Zn2AlTaO6 (Fm-3m)

Zn2AlTaO6 was modelled from Mg2AlTaO6 (Fm-3m; itself made from Sr2AlTaO6 by substitution) by replacing Mg by Zn.

The geometry is from PBEsol (VASP, 520 eV cutoff) under symmetry constraints. Values from the machine-learned potential MACE-MPA-0 follow a separate relaxation.

Computing times, on virtual CPUs of a shared server
Method | k-points | One run
PBEsol (VASP) | 6×6×6 | 53 s on 1 CPU
MACE-MPA-0 | n/a | under 1 s on 1 CPU
One run is the wall time to compute the 10-atom cell from scratch, at fixed geometry with those k-points, plus any analysis of its bands, orbitals and charges, which differs between methods.

A machine-learned potential finds that this structure, once disturbed, distorts and gains at least 401 meV per atom.

The crystal is cubic, Fm-3m (No. 225), with a = 7.564 Å. Its sites are O 24e (0, 0, 0.258); Zn 8c (1/4, 1/4, 1/4); Al 4b (0, 0, 1/2); Ta 4a (0, 0, 0). Ta has 6 O at 1.95 Å; Al has 6 O at 1.83 Å.

Method | Formation energy (eV/atom) | Volume per atom (Å³)
PBEsol | −1.908 | 10.82
MACE-MPA-0 | n/a | 11.20

It has no band gap in PBEsol.

At 0 K, MACE-MPA-0 finds it unstable, with imaginary vibration at the zone centre (down to 316i cm⁻¹).